Crystal record: Ga4SnO8 (C2/m)

The starting structure is that of Ga4GeO8 (C2/m), with Ge replaced by Sn.

Method
PBE: plane-wave DFT (VASP), gave the structure
MACE-MPA-0: machine-learned potential, relaxed for itself

Computing times, on virtual CPUs of a shared server
Method | k-points | One run
PBE (VASP) | 8×8×8 | 3.9 min on 12 CPUs
MACE-MPA-0 | n/a | under 1 s on 1 CPU
One run is the wall time to compute the 13-atom cell from scratch, at fixed geometry with those k-points, plus any analysis of its bands, orbitals and charges, which differs between methods.

In PBE, the valence edge lies off the points of symmetry and was only roughly located, which at times puts the hole mass 10% or more off.

Structure
The crystal is monoclinic (C2/m). Its primitive cell in POSCAR format:
Ga4SnO8
1.0
0 -3.1379 0
-3.4021 1.5689 -5.1464
6.3243 1.5689 -5.1464
O Ga Sn
8 4 1
Direct
0.8965 0.4769 0.3162
0.1035 0.5231 0.6838
0.4377 0.7919 0.0835
0.5623 0.2081 0.9165
0.6461 0.8316 0.4605
0.8274 0.8821 0.7727
0.1726 0.1179 0.2273
0.3539 0.1684 0.5395
0.4655 0.6376 0.2935
0.5345 0.3624 0.7065
0.7604 0.1553 0.3656
0.2396 0.8447 0.6344
0 0 0

Sn has 6 O at 2.06 to 2.10 Å.

Properties
Band gap (eV): PBE gives 1.87
Formation energy (eV/atom): PBE gives −1.796, MACE-MPA-0 gives −1.969
Volume per atom (Å³): PBE gives 12.08, MACE-MPA-0 gives 12.03
Bulk modulus (GPa): MACE-MPA-0 gives 137
Harmonic-mean electron mass (m_e): PBE gives 0.239
Harmonic-mean hole mass (m_e): PBE gives 2.96

In PBE the gap is nearly direct; the valence edge is mainly O p; the conduction edge is mainly Ga s and O s.

Stability
At 0 K, MACE-MPA-0 finds no imaginary vibration in a supercell of 26 atoms.